Relaxed structures: Li2TaNbO6

In Li2TaNbO6, every Ta atom was replaced by V or Bi. Each began in the structure of Li2TaNbO6, and the atoms and the lattice relaxed within its symmetry.

Li2TaNbO6 (Fm-3m), unstable to distortion according to a learned potential, relaxed in revTPSS (VASP):
{"group": "Fm-3m", "cell": {"a": 7.94}, "sites": [["Li", "8c", 0.25, 0.25, 0.25], ["Nb", "4a", 0, 0, 0], ["O", "24e", 0, 0, 0.2511], ["Ta", "4b", 0, 0, 0.5]]}

Li2VNbO6 (Fm-3m), unstable to distortion according to a learned potential, relaxed in PBEsol (VASP):
{"group": "Fm-3m", "cell": {"a": 7.609}, "sites": [["Li", "8c", 0.25, 0.25, 0.25], ["Nb", "4a", 0, 0, 0], ["O", "24e", 0, 0, 0.2569], ["V", "4b", 0, 0, 0.5]]}

Li2VNbO6 (Fm-3m), unstable to distortion according to a learned potential, relaxed in revTPSS (VASP):
{"group": "Fm-3m", "cell": {"a": 7.71}, "sites": [["Li", "8c", 0.25, 0.25, 0.25], ["Nb", "4a", 0, 0, 0], ["O", "24e", 0, 0, 0.2578], ["V", "4b", 0, 0, 0.5]]}

Li2BiNbO6 (Fm-3m), unstable to distortion according to a learned potential, relaxed in PBEsol (VASP):
{"group": "Fm-3m", "cell": {"a": 8.024}, "sites": [["Bi", "4b", 0, 0, 0.5], ["Li", "8c", 0.25, 0.25, 0.25], ["Nb", "4a", 0, 0, 0], ["O", "24e", 0, 0, 0.2434]]}

Li2BiNbO6 (Fm-3m), unstable to distortion according to a learned potential, relaxed in revTPSS (VASP):
{"group": "Fm-3m", "cell": {"a": 8.125}, "sites": [["Bi", "4b", 0, 0, 0.5], ["Li", "8c", 0.25, 0.25, 0.25], ["Nb", "4a", 0, 0, 0], ["O", "24e", 0, 0, 0.2445]]}

Li2BiNbO6 (Fm-3m), held on the lattice of Li2TaNbO6, relaxed in r2SCAN (VASP):
{"group": "Fm-3m", "cell": {"a": 7.865}, "sites": [["Bi", "4b", 0, 0, 0.5], ["Li", "8c", 0.25, 0.25, 0.25], ["Nb", "4a", 0, 0, 0], ["O", "24e", 0, 0, 0.2446]]}

Li2BiNbO6 (Fm-3m), held on the lattice of Li2TaNbO6, relaxed in PBEsol (VASP):
{"group": "Fm-3m", "cell": {"a": 7.856}, "sites": [["Bi", "4b", 0, 0, 0.5], ["Li", "8c", 0.25, 0.25, 0.25], ["Nb", "4a", 0, 0, 0], ["O", "24e", 0, 0, 0.2441]]}

Li2BiNbO6 (Fm-3m), held on the lattice of Li2TaNbO6, relaxed in revTPSS (VASP):
{"group": "Fm-3m", "cell": {"a": 7.94}, "sites": [["Bi", "4b", 0, 0, 0.5], ["Li", "8c", 0.25, 0.25, 0.25], ["Nb", "4a", 0, 0, 0], ["O", "24e", 0, 0, 0.2452]]}
